Computed properties of BGaAlP3 (Imm2)

BGaAlP3 was modelled from InGaAlP3 (Imm2; itself made from GaP by substitution) by replacing In by B.

How was it computed?
Structure relaxed by PBEsol in the program VASP. Relaxed separately: the machine-learned potential MACE-MPA-0.

Computing times, on virtual CPUs of a shared server
Method | k-points | One run
PBEsol (VASP) | 9×9×9 | 2.7 min on 2 CPUs
MACE-MPA-0 | n/a | under 1 s on 1 CPU
One run is the wall time to compute the 6-atom cell from scratch, at fixed geometry with those k-points, plus any analysis of its bands, orbitals and charges, which differs between methods.

The formation energy's elemental references include orthorhombic P. In PBEsol, the conduction edge lies off the points of symmetry and was only roughly located, which at times puts the electron mass 10% or more off.

Where are the atoms?
data_BGaAlP3
_symmetry_space_group_name_H-M 'Imm2'
_symmetry_Int_Tables_number 44
_cell_length_a 3.584
_cell_length_b 3.602
_cell_length_c 15.912
_cell_angle_alpha 90
_cell_angle_beta 90
_cell_angle_gamma 90
loop_
_atom_site_label
_atom_site_fract_x
_atom_site_fract_y
_atom_site_fract_z
Al1 0 0 0.3402
P1 0 0.5 0.249
P2 0.5 0 0.4341
P3 0.5 0 0.0674
Ga1 0 0 0.6585
B1 0 0 0.0009

Al has 4 P at 2.31 to 2.33 Å; Ga has 4 P at 2.30 to 2.31 Å; B has 4 P at 2.08 to 2.09 Å.

What does the calculation predict?
Property | PBEsol | MACE-MPA-0
Band gap (eV) | 0.63 | n/a
Formation energy (eV/atom) | −0.264 | −0.271
Volume per atom (Å³) | 17.12 | 17.49
Bulk modulus (GPa) | n/a | 87
Harmonic-mean electron mass (m_e) | 0.337 | n/a
Harmonic-mean hole mass (m_e) | 0.28 | n/a

In PBEsol the gap is indirect; the valence edge is mainly P p; the conduction edge is mainly B p and P s.

What is known of its stability?
At 0 K, MACE-MPA-0 finds no imaginary vibration in a supercell of 24 atoms.